Relaxed structures: BaSrTiSnO6

One point defect at a time was put into BaSrTiSnO6: O vacancy (next to 1 Ti); Ti interstitial; H interstitial. The perfect cell has 30 atoms. Its lattice was held, and the atoms relaxed.

A neutral O vacancy (next to 1 Ti) in BaSrTiSnO6 (Pmm2), 30-atom cell, spin-polarized, relaxed in LDA:
29
Lattice="4.0166 -5.5927 0.0082 -4.0051 0 -5.6246 4.0281 5.5927 -5.6081" pbc="T T T"
Sr 4.018 0 -11.192
Ti 2.01 2.796 -11.196
O 1.945 1.387 -9.865
O 4.011 0.011 -8.587
O -0.004 0 -8.391
Sn 2.008 -0.008 -8.39
Sn 6.021 0 -8.38
Ba 0.02 2.798 -8.39
Ba 4.013 2.796 -8.384
O 2.116 -1.402 -6.901
O -1.895 1.444 -6.942
O 1.994 1.425 -6.936
O 5.893 1.395 -6.935
O 1.842 4.175 -6.904
O -0.009 -2.891 -5.602
Ti 1.847 -2.797 -5.588
Sr -0.059 -0.011 -5.609
Sr 4.056 0.011 -5.551
Ti 2.151 2.797 -5.572
O 4.006 2.892 -5.558
O 2.155 -4.175 -4.255
O 1.882 1.402 -4.259
O -1.896 -1.396 -4.225
O 2.003 -1.425 -4.224
O 5.892 -1.444 -4.217
Ba 3.978 -2.798 -2.77
Sn 1.989 0.008 -2.769
O -0.014 -0.011 -2.573
O 2.052 -1.387 -1.295

A neutral Ti interstitial in BaSrTiSnO6 (Pmm2), 30-atom cell, relaxed in LDA:
31
Lattice="4.0166 -5.5927 0.0082 -4.0051 0 -5.6246 4.0281 5.5927 -5.6081" pbc="T T T"
Sr 0.044 5.367 -11.119
O 1.927 1.307 -9.814
Ba 0.016 2.773 -8.482
O 3.952 -0.161 -8.363
Sn 1.892 -0.081 -8.357
Sn 2.017 5.518 -8.383
Ba 3.909 2.63 -8.264
O -1.865 1.547 -7.158
O 1.915 1.433 -6.991
O 5.777 1.391 -7.041
O 1.963 4.176 -6.875
O 1.444 -1.333 -6.781
Sr -0.057 0.799 -5.767
O -0.061 -3.441 -5.679
Ti 1.897 -2.874 -5.601
O 3.914 -2.521 -5.573
Sr 3.973 -0.009 -5.625
Ti 5.942 2.562 -5.582
O 3.94 2.774 -5.561
Ti -0.15 -1.623 -5.47
Ti 2.02 2.859 -5.547
O 2.072 -4.304 -4.261
O 1.8 1.354 -4.308
O -1.786 -1.522 -4.204
O 1.472 -1.524 -4.17
O 6.078 -1.525 -4.122
O 3.896 -0.078 -3.124
Ba 3.935 -2.863 -2.833
Sn 1.917 -0.053 -2.795
O -0.035 -0.013 -2.366
O 2.285 -1.379 -1.177

A neutral H interstitial in BaSrTiSnO6 (Pmm2), 30-atom cell, spin-polarized, relaxed in LDA:
31
Lattice="4.0166 -5.5927 0.0082 -4.0051 0 -5.6246 4.0281 5.5927 -5.6081" pbc="T T T"
Ti 1.95 2.716 -11.126
O 2.171 1.317 -9.801
O 1.979 4.101 -9.77
O 0.066 -0.08 -8.351
Sn 2.072 -0.063 -8.319
Ba 0.065 2.722 -8.319
Sn 2.027 5.551 -8.343
Ba 4.028 2.769 -8.221
O 4.056 -0.084 -8.125
O -1.941 1.383 -6.89
O 2.004 1.366 -6.875
O 6.106 1.391 -6.886
O 2.114 4.167 -6.851
O 2.022 -1.454 -6.833
Sr 4.016 5.35 -5.556
O 0.023 -2.795 -5.522
Ti 2.243 -2.831 -5.53
Sr 0.114 -0.12 -5.512
Sr 4.086 -0.06 -5.5
O 0.064 2.727 -5.482
Ti 2.063 2.708 -5.499
O 4.059 2.675 -5.508
H 0.327 -3.523 -4.922
O 1.787 -4.248 -4.215
O 2.061 1.296 -4.171
O 2.077 -1.51 -4.142
O 6.125 -1.489 -4.14
O 0.02 -0.041 -2.817
Ba 4.081 -2.862 -2.665
Sn 2.054 -0.065 -2.701
O 2.021 -1.438 -1.224
